Relaxed structures: GeSi4C2

One point defect at a time was put into GeSi4C2: Si vacancy (site 1 of 8); Si vacancy (site 6 of 8); Ge interstitial. The perfect cell has 42 atoms. Its lattice was held, and the atoms relaxed.

GeSi4C2 (Cm), relaxed in r2SCAN:
{"group": "Cm", "cell": {"a": 5.857, "b": 3.382, "c": 20.415, "beta": 95.49}, "sites": [["C", "2a", 0.0016, 0.5, 0.505], ["C", "2a", 0.0685, 0, 0.2058], ["C", "2a", 0.1781, 0.5, 0.0342], ["C", "2a", 0.4313, 0.5, 0.7936], ["Ge", "2a", 0.2848, 0.5, 0.3547], ["Ge", "2a", 0.3246, 0.5, 0.4739], ["Si", "2a", 0.0328, 0.5, 0.5984], ["Si", "2a", 0.0996, 0, 0.2993], ["Si", "2a", 0.1469, 0.5, 0.9403], ["Si", "2a", 0.2171, 0, 0.6513], ["Si", "2a", 0.2556, 0, 0.7665], ["Si", "2a", 0.354, 0, 0.0619], ["Si", "2a", 0.3925, 0, 0.1777], ["Si", "2a", 0.4626, 0.5, 0.8874]]}

GeSi4C2 (Cm), relaxed in PBEsol:
{"group": "Cm", "cell": {"a": 5.776, "b": 3.335, "c": 20.633, "beta": 95.35}, "sites": [["C", "2a", 0.0691, 0, 0.2062], ["C", "2a", 0.322, 0, 0.9657], ["C", "2a", 0.4318, 0.5, 0.7961], ["C", "2a", 0.4981, 0, 0.4944], ["Ge", "2a", 0.175, 0, 0.525], ["Ge", "2a", 0.214, 0, 0.6437], ["Si", "2a", 0.0382, 0, 0.1138], ["Si", "2a", 0.1077, 0.5, 0.8237], ["Si", "2a", 0.1461, 0.5, 0.9383], ["Si", "2a", 0.2446, 0.5, 0.2324], ["Si", "2a", 0.2822, 0.5, 0.3463], ["Si", "2a", 0.3529, 0, 0.058], ["Si", "2a", 0.4008, 0.5, 0.7039], ["Si", "2a", 0.4675, 0, 0.4024]]}

A neutral Si vacancy (site 1 of 8) in GeSi4C2 (Cm), 42-atom cell, relaxed in r2SCAN (doubtful: the result may have an error that comes from the set-up or the analysis):
41
Lattice="5.0724 -2.9285 0 5.0724 2.9285 0 -1.6908 0.9762 20.3218" pbc="T T T"
C 1.688 1.011 0.654
C 5.091 0.965 0.658
C 8.423 0.961 0.654
Si 1.686 -0.961 1.209
Si 5.057 -0.98 1.209
Si 3.387 1.949 1.215
Si 1.687 -0.964 3.575
Si 5.06 -0.979 3.575
Si 3.386 1.95 3.578
C -0.003 0.003 4.175
C 3.377 0.001 4.175
C 6.76 0.002 4.154
Si -0.002 0.003 6.069
Si 3.378 0 6.069
Si 6.762 0.001 6.052
Ge 1.689 0.982 7.202
Ge 5.074 0.975 7.193
Ge 8.448 0.975 7.202
Ge 1.692 0.976 9.644
Ge 5.075 0.975 9.63
Ge 8.455 0.975 9.644
C 5.074 -0.971 10.271
C 3.389 1.948 10.27
C 6.76 1.948 10.271
Si 5.075 -0.964 12.177
Si 3.396 1.944 12.175
Si 6.754 1.944 12.177
Si 0.003 0.019 13.272
Si 3.367 -0.012 13.272
Si 6.785 -0.013 13.274
Si 3.442 0.03 15.659
Si 6.713 0.029 15.662
Si 5.077 2.862 15.659
C 5.077 0.973 16.056
C 3.388 -1.954 16.191
C 1.695 0.972 16.191
Si 3.395 -1.941 18.095
Si 1.688 0.959 18.095
Si 5.092 -0.552 19.065
Si 6.406 1.723 19.065
Si 3.718 1.758 19.069

A neutral Si vacancy (site 1 of 8) in GeSi4C2 (Cm), 42-atom cell, relaxed in PBEsol (doubtful: the result may have an error that comes from the set-up or the analysis):
41
Lattice="5.0018 -2.8878 0 5.0018 2.8878 0 -1.6673 0.9626 20.5431" pbc="T T T"
C 8.311 0.95 0.638
C 1.666 0.991 0.638
C 5.022 0.951 0.639
Si 4.986 -0.969 1.2
Si 1.665 -0.945 1.2
Si 3.346 1.918 1.201
Si 1.665 -0.951 3.573
Si 4.991 -0.967 3.573
Si 3.341 1.921 3.573
C 6.667 0.001 4.144
C -0.002 0.002 4.168
C 3.332 0.001 4.168
Si 6.67 0 6.041
Si -0.002 0.005 6.061
Si 3.329 -0.001 6.061
Ge 1.665 0.97 7.307
Ge 5.005 0.961 7.296
Ge 8.329 0.961 7.307
Ge 3.337 -1.927 9.769
Ge 1.67 0.961 9.769
Ge 5.005 0.961 9.752
C 5.004 -0.959 10.399
C 3.342 1.921 10.399
C 6.667 1.921 10.399
Si 5.004 -0.947 12.298
Si 3.352 1.915 12.297
Si 6.656 1.915 12.298
Si 0.002 0.022 13.482
Si 3.316 -0.013 13.482
Si 6.692 -0.013 13.482
Si 3.384 0.027 15.886
Si 6.623 0.027 15.887
Si 5.004 2.831 15.886
C 5.004 0.961 16.303
C 3.336 -1.926 16.388
C 1.669 0.961 16.388
Si 3.336 -1.924 18.295
Si 1.667 0.96 18.295
Si 5.004 -0.538 19.28
Si 3.696 1.716 19.281
Si 6.303 1.712 19.28

A neutral Si vacancy (site 6 of 8) in GeSi4C2 (Cm), 42-atom cell, relaxed in r2SCAN (doubtful: the result may have an error that comes from the set-up or the analysis):
41
Lattice="5.0724 -2.9285 0 5.0724 2.9285 0 -1.6908 0.9762 20.3218" pbc="T T T"
C 3.39 -1.957 0.711
C 1.683 0.972 0.711
C 5.072 0.986 0.711
Si 1.699 -0.981 1.309
Si 5.072 -0.966 1.309
Si 3.373 1.947 1.309
Si 5.072 -1.036 3.665
Si 1.639 -0.946 3.665
Si 3.433 1.982 3.665
C 0 0 4.004
C 3.381 0 4.231
C 6.763 0 4.231
Si 3.38 0 6.116
Si 6.763 0.002 6.116
Ge 3.715 -2.145 7.125
Ge 1.358 0.787 7.126
Ge 5.07 1.358 7.126
Ge 3.387 -1.956 9.584
Ge 1.686 0.973 9.586
Ge 5.073 0.981 9.586
C 1.693 -0.978 10.26
C 5.072 -0.975 10.261
C 3.38 1.952 10.261
Si 1.696 -0.979 12.141
Si 5.071 -0.972 12.141
Si 3.378 1.951 12.141
Si 0.002 -0.001 13.222
Si 3.382 0.002 13.232
Si 6.761 -0.001 13.232
Si 0.002 -0.001 15.576
Si 3.382 0.001 15.579
Si 6.762 -0.001 15.579
C 3.383 -1.953 16.128
C 1.69 0.976 16.144
C 5.073 0.977 16.144
Si 3.382 -1.953 18.037
Si 1.691 0.976 18.058
Si 5.073 0.977 18.058
Si 1.7 -0.981 19.14
Si 5.064 -0.981 19.14
Si 3.381 1.962 19.14

A neutral Si vacancy (site 6 of 8) in GeSi4C2 (Cm), 42-atom cell, relaxed in PBEsol (doubtful: the result may have an error that comes from the set-up or the analysis):
41
Lattice="5.0018 -2.8878 0 5.0018 2.8878 0 -1.6673 0.9626 20.5431" pbc="T T T"
C 3.343 -1.93 0.737
C 1.659 0.957 0.737
C 5.002 0.972 0.737
Si 1.678 -0.969 1.333
Si 5.002 -0.95 1.333
Si 3.324 1.919 1.333
Si 5.002 -1.014 3.7
Si 1.623 -0.937 3.7
Si 3.379 1.951 3.7
C 0 0 4.073
C 3.334 0 4.256
C 6.669 0 4.256
Si 3.333 -0.001 6.14
Si 6.669 0.002 6.14
Ge 3.668 -2.117 7.205
Ge 1.334 0.772 7.205
Ge 5 1.346 7.205
Ge 3.336 -1.926 9.675
Ge 1.666 0.962 9.675
Ge 5.002 0.964 9.675
C 1.667 -0.963 10.354
C 5.002 -0.963 10.354
C 3.335 1.926 10.354
Si 1.67 -0.964 12.233
Si 5.001 -0.961 12.233
Si 3.333 1.925 12.233
Si 0.001 -0.001 13.409
Si 3.335 0.001 13.414
Si 6.668 -0.001 13.414
Si 0.001 -0.001 15.768
Si 3.335 0.001 15.77
Si 6.669 0 15.77
C 3.335 -1.926 16.31
C 1.667 0.962 16.323
C 5.002 0.963 16.323
Si 3.334 -1.925 18.212
Si 1.668 0.963 18.231
Si 5.002 0.962 18.231
Si 1.676 -0.967 19.387
Si 4.994 -0.968 19.387
Si 3.335 1.935 19.387

A neutral Ge interstitial in GeSi4C2 (Cm), 42-atom cell, relaxed in r2SCAN:
43
Lattice="5.0724 -2.9285 0 5.0724 2.9285 0 -1.6908 0.9762 20.3218" pbc="T T T"
C 3.397 -1.926 0.623
C 1.703 1.001 0.62
C 5.087 0.996 0.618
Si 1.706 -0.959 1.144
Si 3.397 1.974 1.134
Si 5.086 -0.955 1.158
Si 1.702 -0.98 3.422
Si 5.106 -0.97 3.448
Si 3.407 1.931 3.405
C 0.054 -0.022 3.888
C 3.41 0.032 3.895
C 6.765 -0.028 3.894
Si 7.4 0.233 5.645
Si 3.014 -0.409 5.69
Si 4.666 2.931 5.699
Ge 4.97 -1.011 7.011
Ge 2.444 1.314 7.342
Ge 5.118 1.382 7.471
Ge 7.773 1.166 7.825
Ge 1.741 1.098 9.821
Ge 5.075 1.175 9.911
Ge 3.356 -1.831 10.055
C 5.097 -0.824 10.436
C 1.676 -0.805 10.6
C 3.383 2.077 10.578
Si 5.11 -0.839 12.303
Si 1.666 -0.806 12.439
Si 3.376 2.054 12.421
Si 3.427 0.088 13.405
Si 6.756 0.134 13.402
Si -0.033 0.174 13.416
Si -0.001 0.094 15.682
Si 3.396 0.074 15.678
Si 6.762 0.08 15.675
C 3.381 -1.876 16.192
C 1.699 1.053 16.176
C 5.079 1.056 16.181
Si 1.701 1.031 18.046
Si 5.085 1.032 18.049
Si 3.386 -1.901 18.057
Si 1.701 -0.922 19.083
Si 5.081 -0.927 19.077
Si 3.393 1.997 19.079
